Computed properties of W3Mo5 (P-4m2)

This crystal was modelled from Ta3Mo5 (P-4m2) by replacing Ta by W.

Structure relaxed by r2SCAN in our DFT code. Relaxed separately: PBEsol (our DFT code).

Computing times, on virtual CPUs of a shared AMD EPYC server
Method | k-points | One run
r2SCAN (our DFT code) | 8×8×6 | 54 s on 1 CPU
PBEsol (our DFT code) | 8×8×6 | 48 s on 1 CPU
MS0 (VASP) | 8×8×6 | not given
r2SCAN+SOC (our DFT code) | 8×8×6 | 76 s on 2 CPUs
HSE06 (our DFT code) | 7×7×5 | 64 s on 4 CPUs
HISS (our DFT code) | 7×7×5 | 75 s on 4 CPUs
One run is the wall time to compute the 8-atom cell from scratch, at fixed geometry with those k-points, plus any analysis of its bands, orbitals and charges, which differs between methods.

The resistivity is only the part that phonons cause in a perfect, ordered crystal, by the Boltzmann equation with harmonic phonons and no thermal expansion. In tests, half of 74 compounds measured 1.1 to 2 times r2SCAN's value, or 1.2 to 2.1 times PBEsol's, in part from their defects. A quarter measured more, carbides often several times as much, and a few about a third less than was computed. Spin-orbit coupling is left out, and can matter with W: in tests with Ta, W, Re, Ir and Pt, leaving it out put the resistivity 4 to 36% low. The mean over directions is the inverse of the mean conductivity, and is near a polycrystal's value.

The crystal is tetragonal, P-4m2 (No. 115), with a = 4.467 Å, c = 6.313 Å. Its sites are Mo 1b (1/2, 1/2, 0), 1c (1/2, 1/2, 1/2), 1d (0, 0, 1/2), 2g (1/2, 0, 0.250); W 1a (0, 0, 0), 2g (0, 1/2, 0.251).

Formation energy (eV/atom): r2SCAN gives −0.002, PBEsol gives −0.005
Volume per atom (Å³): r2SCAN gives 15.75, PBEsol gives 15.47
Resistivity from phonons at 300 K (mean over directions), in μΩ cm: r2SCAN gives 6.79, PBEsol gives 6.50
Bulk modulus (GPa): PBEsol gives 298

It has no band gap in r2SCAN, and the states at the Fermi level are mainly Mo d and W d. It has none in HSE06 or HISS either.

At 0 K, r2SCAN finds no imaginary vibration in a supercell of 144 atoms.